Relaxed structures: Ag3Cu2In

In Ag3Cu2In, one Ag atom in 12 (next to 12 Ag) was replaced by Pd or Au. All runs used one cell of 24 atoms, in which the atoms and the lattice relaxed.

Ag3Cu2In (P-6m2), relaxed in r2SCAN (VASP):
{"group": "P-6m2", "cell": {"a": 2.936, "c": 13.237}, "sites": [["Ag", "1a", 0, 0, 0], ["Ag", "2h", "1/3", "2/3", 0.1783], ["Cu", "2g", 0, 0, 0.3359], ["In", "1d", "1/3", "2/3", 0.5]]}

Ag3Cu2In (P-6m2), relaxed in PBEsol (VASP):
{"group": "P-6m2", "cell": {"a": 2.902, "c": 13.127}, "sites": [["Ag", "1a", 0, 0, 0], ["Ag", "2h", "1/3", "2/3", 0.177], ["Cu", "2g", 0, 0, 0.3349], ["In", "1d", "1/3", "2/3", 0.5]]}

Pd substituting for Ag (next to 12 Ag) in Ag3Cu2In (P-6m2), 1 in 12, relaxed in r2SCAN (VASP):
{"group": "P-6m2", "cell": {"a": 5.836, "c": 13.284}, "sites": [["Ag", "2i", "2/3", "1/3", 0.18], ["Ag", "3j", 0.5007, 0.0013, 0], ["Ag", "6n", 0.1655, 0.331, 0.1766], ["Cu", "2g", 0, 0, 0.3355], ["Cu", "6n", 0.0069, 0.5034, 0.3355], ["In", "1f", "2/3", "1/3", 0.5], ["In", "3k", 0.1665, 0.3329, 0.5], ["Pd", "1a", 0, 0, 0]]}

Pd substituting for Ag (next to 12 Ag) in Ag3Cu2In (P-6m2), 1 in 12, relaxed in PBEsol (VASP):
{"group": "P-6m2", "cell": {"a": 5.774, "c": 13.169}, "sites": [["Ag", "2i", "2/3", "1/3", 0.1778], ["Ag", "3j", 0.5004, 0.0008, 0], ["Ag", "6n", 0.1656, 0.3312, 0.1757], ["Cu", "2g", 0, 0, 0.3347], ["Cu", "6n", 0.0034, 0.5017, 0.3345], ["In", "1f", "2/3", "1/3", 0.5], ["In", "3k", 0.1666, 0.3332, 0.5], ["Pd", "1a", 0, 0, 0]]}

Au substituting for Ag (next to 12 Ag) in Ag3Cu2In (P-6m2), 1 in 12, relaxed in r2SCAN (VASP):
{"group": "P-6m2", "cell": {"a": 5.87, "c": 13.249}, "sites": [["Ag", "2i", "2/3", "1/3", 0.1809], ["Ag", "3j", 0.5007, 0.0015, 0], ["Ag", "6n", 0.1665, 0.333, 0.1779], ["Au", "1a", 0, 0, 0], ["Cu", "2g", 0, 0, 0.3359], ["Cu", "6n", 0.0077, 0.5038, 0.336], ["In", "1f", "2/3", "1/3", 0.5], ["In", "3k", 0.1664, 0.3328, 0.5]]}

Au substituting for Ag (next to 12 Ag) in Ag3Cu2In (P-6m2), 1 in 12, relaxed in PBEsol (VASP):
{"group": "P-6m2", "cell": {"a": 5.803, "c": 13.134}, "sites": [["Ag", "2i", "2/3", "1/3", 0.1785], ["Ag", "3j", 0.5005, 0.0009, 0], ["Ag", "6n", 0.1666, 0.3331, 0.1769], ["Au", "1a", 0, 0, 0], ["Cu", "2g", 0, 0, 0.335], ["Cu", "6n", 0.0037, 0.5019, 0.3349], ["In", "1f", "2/3", "1/3", 0.5], ["In", "3k", 0.1666, 0.3331, 0.5]]}
